Relaxed structures: Nb3GaC2

In Nb3GaC2, one Nb atom in 24 (3-fold site) was replaced by Sc, Zr or Hf. All runs used one cell of 48 atoms, in which the atoms and the lattice relaxed.

Nb3GaC2 (P63/mmc), relaxed in HSEsol:
{"group": "P6_3/mmc", "cell": {"a": 3.083, "c": 18.852}, "sites": [["C", "4f", "1/3", "2/3", 0.0692], ["Ga", "2b", 0, 0, 0.25], ["Nb", "2a", 0, 0, 0], ["Nb", "4f", "1/3", "2/3", 0.6345]]}

Sc substituting for Nb (3-fold site) in Nb3GaC2 (P63/mmc), 1 in 24, relaxed in r2SCAN:
{"group": "P3m1", "cell": {"a": 6.277, "c": 18.881}, "sites": [["C", "1a", 0, 0, 0.5701], ["C", "1a", 0, 0, 0.9293], ["C", "1c", "2/3", "1/3", 0.0703], ["C", "1c", "2/3", "1/3", 0.4303], ["C", "3d", 0.0003, 0.5001, 0.5702], ["C", "3d", 0.1666, 0.3331, 0.4304], ["C", "3d", 0.1687, 0.3374, 0.0692], ["C", "3d", 0.5003, 0.0005, 0.9294], ["Ga", "1b", "1/3", "2/3", 0.2485], ["Ga", "1b", "1/3", "2/3", 0.7505], ["Ga", "3d", 0.3346, 0.1673, 0.7504], ["Ga", "3d", 0.3399, 0.17, 0.2503], ["Nb", "1a", 0, 0, 0.3648], ["Nb", "1b", "1/3", "2/3", 0.5006], ["Nb", "1b", "1/3", "2/3", 0.9982], ["Nb", "1c", "2/3", "1/3", 0.6347], ["Nb", "1c", "2/3", "1/3", 0.8668], ["Nb", "3d", 0.0009, 0.5005, 0.3662], ["Nb", "3d", 0.0024, 0.5012, 0.1328], ["Nb", "3d", 0.1665, 0.3329, 0.6351], ["Nb", "3d", 0.1668, 0.3337, 0.8656], ["Nb", "3d", 0.3331, 0.1665, 0.5], ["Nb", "3d", 0.3335, 0.1668, 0.0002], ["Sc", "1a", 0, 0, 0.1366]]}

Sc substituting for Nb (3-fold site) in Nb3GaC2 (P63/mmc), 1 in 24, relaxed in PBEsol:
{"group": "P3m1", "cell": {"a": 6.229, "c": 18.788}, "sites": [["C", "1a", 0, 0, 0.5701], ["C", "1a", 0, 0, 0.9294], ["C", "1c", "2/3", "1/3", 0.0702], ["C", "1c", "2/3", "1/3", 0.4303], ["C", "3d", 0.0002, 0.5001, 0.5701], ["C", "3d", 0.1666, 0.3332, 0.4304], ["C", "3d", 0.1685, 0.337, 0.0693], ["C", "3d", 0.5002, 0.0004, 0.9295], ["Ga", "1b", "1/3", "2/3", 0.2486], ["Ga", "1b", "1/3", "2/3", 0.7504], ["Ga", "3d", 0.3343, 0.1672, 0.7504], ["Ga", "3d", 0.3386, 0.1693, 0.2502], ["Nb", "1a", 0, 0, 0.3652], ["Nb", "1b", "1/3", "2/3", 0.5004], ["Nb", "1b", "1/3", "2/3", 0.9985], ["Nb", "1c", "2/3", "1/3", 0.6345], ["Nb", "1c", "2/3", "1/3", 0.8669], ["Nb", "3d", 0.0008, 0.5004, 0.3663], ["Nb", "3d", 0.0021, 0.501, 0.1327], ["Nb", "3d", 0.1665, 0.333, 0.6348], ["Nb", "3d", 0.1669, 0.3337, 0.8658], ["Nb", "3d", 0.333, 0.1665, 0.5], ["Nb", "3d", 0.3334, 0.1667, 0.0001], ["Sc", "1a", 0, 0, 0.1362]]}

Sc substituting for Nb (3-fold site) in Nb3GaC2 (P63/mmc), 1 in 24, relaxed in HSE06:
{"group": "P3m1", "cell": {"a": 6.235, "c": 18.873}, "sites": [["C", "1a", 0, 0, 0.5694], ["C", "1a", 0, 0, 0.9296], ["C", "1c", "2/3", "1/3", 0.0702], ["C", "1c", "2/3", "1/3", 0.4308], ["C", "3d", 0.0003, 0.5001, 0.5696], ["C", "3d", 0.1667, 0.3333, 0.431], ["C", "3d", 0.169, 0.3379, 0.0688], ["C", "3d", 0.5003, 0.0006, 0.9298], ["Ga", "1b", "1/3", "2/3", 0.2484], ["Ga", "1b", "1/3", "2/3", 0.7505], ["Ga", "3d", 0.3345, 0.1672, 0.7504], ["Ga", "3d", 0.3389, 0.1695, 0.2504], ["Nb", "1a", 0, 0, 0.3654], ["Nb", "1b", "1/3", "2/3", 0.5006], ["Nb", "1b", "1/3", "2/3", 0.998], ["Nb", "1c", "2/3", "1/3", 0.6342], ["Nb", "1c", "2/3", "1/3", 0.8677], ["Nb", "3d", 0.001, 0.5005, 0.3667], ["Nb", "3d", 0.0025, 0.5012, 0.132], ["Nb", "3d", 0.1665, 0.3329, 0.6345], ["Nb", "3d", 0.1668, 0.3337, 0.8665], ["Nb", "3d", 0.3333, 0.1667, 0.4999], ["Nb", "3d", 0.3341, 0.1671, 0.0001], ["Sc", "1a", 0, 0, 0.1356]]}

Zr substituting for Nb (3-fold site) in Nb3GaC2 (P63/mmc), 1 in 24, relaxed in r2SCAN:
{"group": "P3m1", "cell": {"a": 6.268, "c": 18.949}, "sites": [["C", "1a", 0, 0, 0.5701], ["C", "1a", 0, 0, 0.9295], ["C", "1c", "2/3", "1/3", 0.0694], ["C", "1c", "2/3", "1/3", 0.4309], ["C", "3d", 0.0001, 0.5001, 0.5701], ["C", "3d", 0.1663, 0.3325, 0.4308], ["C", "3d", 0.1685, 0.3371, 0.0683], ["C", "3d", 0.5002, 0.0005, 0.9292], ["Ga", "1b", "1/3", "2/3", 0.2494], ["Ga", "1b", "1/3", "2/3", 0.7501], ["Ga", "3d", 0.3338, 0.1669, 0.75], ["Ga", "3d", 0.3458, 0.1729, 0.2513], ["Nb", "1a", 0, 0, 0.3646], ["Nb", "1b", "1/3", "2/3", 0.5008], ["Nb", "1b", "1/3", "2/3", 0.9987], ["Nb", "1c", "2/3", "1/3", 0.6348], ["Nb", "1c", "2/3", "1/3", 0.8655], ["Nb", "3d", 0.001, 0.5005, 0.3667], ["Nb", "3d", 0.0012, 0.5006, 0.1333], ["Nb", "3d", 0.1666, 0.3331, 0.635], ["Nb", "3d", 0.1667, 0.3334, 0.865], ["Nb", "3d", 0.3327, 0.1664, 0.5002], ["Nb", "3d", 0.3335, 0.1668, 0.9995], ["Zr", "1a", 0, 0, 0.1375]]}

Zr substituting for Nb (3-fold site) in Nb3GaC2 (P63/mmc), 1 in 24, relaxed in PBEsol:
{"group": "P3m1", "cell": {"a": 6.221, "c": 18.852}, "sites": [["C", "1a", 0, 0, 0.5701], ["C", "1a", 0, 0, 0.9295], ["C", "1c", "2/3", "1/3", 0.0694], ["C", "1c", "2/3", "1/3", 0.4309], ["C", "3d", 0.0001, 0.5001, 0.5701], ["C", "3d", 0.1663, 0.3325, 0.4308], ["C", "3d", 0.1685, 0.337, 0.0683], ["C", "3d", 0.5002, 0.0004, 0.9292], ["Ga", "1b", "1/3", "2/3", 0.2494], ["Ga", "1b", "1/3", "2/3", 0.75], ["Ga", "3d", 0.3337, 0.1669, 0.75], ["Ga", "3d", 0.3445, 0.1722, 0.2513], ["Nb", "1a", 0, 0, 0.3651], ["Nb", "1b", "1/3", "2/3", 0.5007], ["Nb", "1b", "1/3", "2/3", 0.9987], ["Nb", "1c", "2/3", "1/3", 0.6346], ["Nb", "1c", "2/3", "1/3", 0.8656], ["Nb", "3d", 0.0009, 0.5004, 0.3669], ["Nb", "3d", 0.0011, 0.5005, 0.1332], ["Nb", "3d", 0.1666, 0.3332, 0.6348], ["Nb", "3d", 0.1667, 0.3334, 0.8652], ["Nb", "3d", 0.3329, 0.1665, 0.5003], ["Nb", "3d", 0.3334, 0.1667, 0.9994], ["Zr", "1a", 0, 0, 0.1372]]}

Zr substituting for Nb (3-fold site) in Nb3GaC2 (P63/mmc), 1 in 24, relaxed in HSE06:
{"group": "P3m1", "cell": {"a": 6.224, "c": 18.957}, "sites": [["C", "1a", 0, 0, 0.5694], ["C", "1a", 0, 0, 0.93], ["C", "1c", "2/3", "1/3", 0.0691], ["C", "1c", "2/3", "1/3", 0.4314], ["C", "3d", 0.0002, 0.5001, 0.5695], ["C", "3d", 0.1664, 0.3328, 0.4314], ["C", "3d", 0.1687, 0.3374, 0.0678], ["C", "3d", 0.5002, 0.0005, 0.9297], ["Ga", "1b", "1/3", "2/3", 0.2493], ["Ga", "1b", "1/3", "2/3", 0.7501], ["Ga", "3d", 0.3338, 0.1669, 0.7501], ["Ga", "3d", 0.3436, 0.1718, 0.2514], ["Nb", "1a", 0, 0, 0.3654], ["Nb", "1b", "1/3", "2/3", 0.5008], ["Nb", "1b", "1/3", "2/3", 0.9986], ["Nb", "1c", "2/3", "1/3", 0.6342], ["Nb", "1c", "2/3", "1/3", 0.8663], ["Nb", "3d", 0.001, 0.5005, 0.3672], ["Nb", "3d", 0.0012, 0.5006, 0.1326], ["Nb", "3d", 0.1666, 0.3331, 0.6344], ["Nb", "3d", 0.1667, 0.3334, 0.8658], ["Nb", "3d", 0.333, 0.1665, 0.5002], ["Nb", "3d", 0.3335, 0.1668, 0.9995], ["Zr", "1a", 0, 0, 0.1365]]}

Hf substituting for Nb (3-fold site) in Nb3GaC2 (P63/mmc), 1 in 24, relaxed in r2SCAN:
{"group": "P3m1", "cell": {"a": 6.264, "c": 18.937}, "sites": [["C", "1a", 0, 0, 0.5699], ["C", "1a", 0, 0, 0.9297], ["C", "1c", "2/3", "1/3", 0.0696], ["C", "1c", "2/3", "1/3", 0.4307], ["C", "3d", 0.0001, 0.5001, 0.5699], ["C", "3d", 0.1665, 0.3329, 0.4306], ["C", "3d", 0.1676, 0.3352, 0.0689], ["C", "3d", 0.5001, 0.0003, 0.9295], ["Ga", "1b", "1/3", "2/3", 0.2493], ["Ga", "1b", "1/3", "2/3", 0.7502], ["Ga", "3d", 0.3338, 0.1669, 0.7501], ["Ga", "3d", 0.3408, 0.1704, 0.2509], ["Hf", "1a", 0, 0, 0.1363], ["Nb", "1a", 0, 0, 0.3648], ["Nb", "1b", "1/3", "2/3", 0.5005], ["Nb", "1b", "1/3", "2/3", 0.9995], ["Nb", "1c", "2/3", "1/3", 0.6348], ["Nb", "1c", "2/3", "1/3", 0.8656], ["Nb", "3d", 0.0007, 0.5004, 0.3662], ["Nb", "3d", 0.0008, 0.5004, 0.1338], ["Nb", "3d", 0.1666, 0.3332, 0.635], ["Nb", "3d", 0.1668, 0.3336, 0.8652], ["Nb", "3d", 0.3329, 0.1665, 0.5001], ["Nb", "3d", 0.3339, 0.1669, 0.9996]]}

Hf substituting for Nb (3-fold site) in Nb3GaC2 (P63/mmc), 1 in 24, relaxed in PBEsol:
{"group": "P3m1", "cell": {"a": 6.219, "c": 18.841}, "sites": [["C", "1a", 0, 0, 0.57], ["C", "1a", 0, 0, 0.9297], ["C", "1c", "2/3", "1/3", 0.0696], ["C", "1c", "2/3", "1/3", 0.4306], ["C", "3d", 0.0001, 0.5001, 0.57], ["C", "3d", 0.1664, 0.3329, 0.4306], ["C", "3d", 0.1677, 0.3354, 0.0688], ["C", "3d", 0.5001, 0.0002, 0.9295], ["Ga", "1b", "1/3", "2/3", 0.2494], ["Ga", "1b", "1/3", "2/3", 0.7501], ["Ga", "3d", 0.3337, 0.1668, 0.7501], ["Ga", "3d", 0.3403, 0.1701, 0.2509], ["Hf", "1a", 0, 0, 0.1361], ["Nb", "1a", 0, 0, 0.3652], ["Nb", "1b", "1/3", "2/3", 0.5004], ["Nb", "1b", "1/3", "2/3", 0.9994], ["Nb", "1c", "2/3", "1/3", 0.6346], ["Nb", "1c", "2/3", "1/3", 0.8657], ["Nb", "3d", 0.0007, 0.5003, 0.3664], ["Nb", "3d", 0.0008, 0.5004, 0.1336], ["Nb", "3d", 0.1666, 0.3332, 0.6347], ["Nb", "3d", 0.1668, 0.3336, 0.8654], ["Nb", "3d", 0.3331, 0.1665, 0.5002], ["Nb", "3d", 0.3338, 0.1669, 0.9996]]}

Hf substituting for Nb (3-fold site) in Nb3GaC2 (P63/mmc), 1 in 24, relaxed in HSE06:
{"group": "P3m1", "cell": {"a": 6.221, "c": 18.948}, "sites": [["C", "1a", 0, 0, 0.5693], ["C", "1a", 0, 0, 0.9301], ["C", "1c", "2/3", "1/3", 0.0692], ["C", "1c", "2/3", "1/3", 0.4312], ["C", "3d", 0.0002, 0.5001, 0.5694], ["C", "3d", 0.1665, 0.333, 0.4313], ["C", "3d", 0.1681, 0.3361, 0.0683], ["C", "3d", 0.5002, 0.0003, 0.9299], ["Ga", "1b", "1/3", "2/3", 0.2492], ["Ga", "1b", "1/3", "2/3", 0.7502], ["Ga", "3d", 0.3338, 0.1669, 0.7501], ["Ga", "3d", 0.3405, 0.1703, 0.2511], ["Hf", "1a", 0, 0, 0.1357], ["Nb", "1a", 0, 0, 0.3655], ["Nb", "1b", "1/3", "2/3", 0.5006], ["Nb", "1b", "1/3", "2/3", 0.9992], ["Nb", "1c", "2/3", "1/3", 0.6342], ["Nb", "1c", "2/3", "1/3", 0.8665], ["Nb", "3d", 0.0008, 0.5004, 0.3669], ["Nb", "3d", 0.0009, 0.5005, 0.1329], ["Nb", "3d", 0.1666, 0.3331, 0.6343], ["Nb", "3d", 0.1668, 0.3336, 0.8659], ["Nb", "3d", 0.3331, 0.1665, 0.5001], ["Nb", "3d", 0.3338, 0.1669, 0.9996]]}

Hf substituting for Nb (3-fold site) in Nb3GaC2 (P63/mmc), 1 in 24, relaxed in HSEsol:
{"group": "P3m1", "cell": {"a": 6.187, "c": 18.822}, "sites": [["C", "1a", 0, 0, 0.5695], ["C", "1a", 0, 0, 0.93], ["C", "1c", "2/3", "1/3", 0.0694], ["C", "1c", "2/3", "1/3", 0.4311], ["C", "3d", 0.0002, 0.5001, 0.5695], ["C", "3d", 0.1665, 0.3331, 0.4311], ["C", "3d", 0.168, 0.336, 0.0684], ["C", "3d", 0.5002, 0.0003, 0.9298], ["Ga", "1b", "1/3", "2/3", 0.2492], ["Ga", "1b", "1/3", "2/3", 0.7502], ["Ga", "3d", 0.3339, 0.1669, 0.7501], ["Ga", "3d", 0.3401, 0.17, 0.251], ["Hf", "1a", 0, 0, 0.1359], ["Nb", "1a", 0, 0, 0.3652], ["Nb", "1b", "1/3", "2/3", 0.5005], ["Nb", "1b", "1/3", "2/3", 0.9993], ["Nb", "1c", "2/3", "1/3", 0.6346], ["Nb", "1c", "2/3", "1/3", 0.8661], ["Nb", "3d", 0.0008, 0.5004, 0.3664], ["Nb", "3d", 0.0009, 0.5005, 0.1333], ["Nb", "3d", 0.1666, 0.3331, 0.6347], ["Nb", "3d", 0.1668, 0.3336, 0.8656], ["Nb", "3d", 0.3332, 0.1666, 0.5001], ["Nb", "3d", 0.3338, 0.1669, 0.9996]]}
